Relaxed structures: SrPbZr2O6

In SrPbZr2O6, every Zr atom was replaced by Ti, Sn or Hf. Each began in the structure of SrPbZr2O6, and the atoms and the lattice relaxed within its symmetry.

SrPbZr2O6 (Pmm2), unstable to distortion according to a learned potential, relaxed in PBE (GPAW):
{"group": "Pmm2", "cell": {"a": 4.147, "b": 8.328, "c": 4.264}, "sites": [["O", "1c", 0.5, 0, 0.4891], ["O", "1d", 0.5, 0.5, 0.5202], ["O", "2g", 0, 0.2518, 0.5076], ["O", "2h", 0.5, 0.2305, 0.9765], ["Pb", "1b", 0, 0.5, 0.8508], ["Sr", "1a", 0, 0, 0.9076], ["Zr", "2h", 0.5, 0.2466, 0.4418]]}

SrPbTi2O6 (Pmm2), held on the lattice of SrPbZr2O6, relaxed in PBE (GPAW):
{"group": "Pmm2", "cell": {"a": 4.147, "b": 8.328, "c": 4.264}, "sites": [["O", "1c", 0.5, 0, 0.5043], ["O", "1d", 0.5, 0.5, 0.5041], ["O", "2g", 0, 0.2445, 0.5033], ["O", "2h", 0.5, 0.2267, 0.018], ["Pb", "1b", 0, 0.5, 0.812], ["Sr", "1a", 0, 0, 0.9034], ["Ti", "2h", 0.5, 0.2392, 0.4266]]}
